Computed properties of TiMo5Si4 (P4/mmm)

TiMo5Si4 was built from TiRu5Si4 (P4/mmm) by replacing Ru by Mo.

r2SCAN: meta-GGA DFT (our DFT code), gave the structure
HSE06: hybrid DFT (our DFT code), relaxed for itself
PBEsol: plane-wave DFT (our DFT code), relaxed for itself

Computing times, on virtual CPUs of a shared AMD EPYC server
Method | k-points | One run
r2SCAN (our DFT code) | 11×11×2 | 39 s on 1 CPU
r2SCAN (VASP) | 11×11×2 | not given
PBEsol (our DFT code) | 11×11×2 | 27 s on 1 CPU
r2SCAN+D3(BJ)-ATM (our DFT code) | 11×11×2 | 33 s on 1 CPU
HSE06 (our DFT code) | 10×10×2 | 41 s on 4 CPUs
HSEsol (our DFT code) | 10×10×2 | 36 s on 4 CPUs
One run is the wall time to compute the 10-atom cell from scratch, at fixed geometry with those k-points, plus any analysis of its bands, orbitals and charges, which differs between methods.

A machine-learned potential finds that this structure, once disturbed, distorts and gains at least 22 meV per atom. HSE06 tends to make a metal's bands too wide and its moments too large, so a GGA is often nearer to measurement. The density of states is a broadened average over interpolated bands, and can be 20% or more from the value at the Fermi level itself.

The crystal is tetragonal (P4/mmm). Its primitive cell in JSON:
{"lattice_angstrom": [[3.2165, 0.0, 0.0], [0.0, 3.2165, 0.0], [0.0, 0.0, 13.8792]], "species": ["Si", "Si", "Si", "Si", "Ti", "Mo", "Mo", "Mo", "Mo", "Mo"], "fractional": [[0.0, 0.0, 0.2001], [0.0, 0.0, 0.7999], [0.0, 0.0, 0.4012], [0.0, 0.0, 0.5988], [0.0, 0.0, 0.0], [0.5, 0.5, 0.5], [0.5, 0.5, 0.1106], [0.5, 0.5, 0.8894], [0.5, 0.5, 0.2987], [0.5, 0.5, 0.7013]]}

Property | Method and value
Formation energy (eV/atom) | r2SCAN gives −0.113, HSE06 gives −0.115, PBEsol gives −0.209
Volume per atom (Å³) | r2SCAN gives 14.36, HSE06 gives 14.23, PBEsol gives 14.14
Bulk modulus (GPa) | PBEsol gives 213
Density of states at E_F (states/eV per atom) | r2SCAN gives 0.81, HSE06 gives 0.54, PBEsol gives 0.88
Shear modulus (GPa) | PBEsol gives 63

It has no band gap in r2SCAN, and the states at the Fermi level are mainly Mo d. It has none in HSE06 or HSEsol either.

At 0 K, PBEsol finds it unstable, with imaginary vibration at the zone centre (down to 54i cm⁻¹).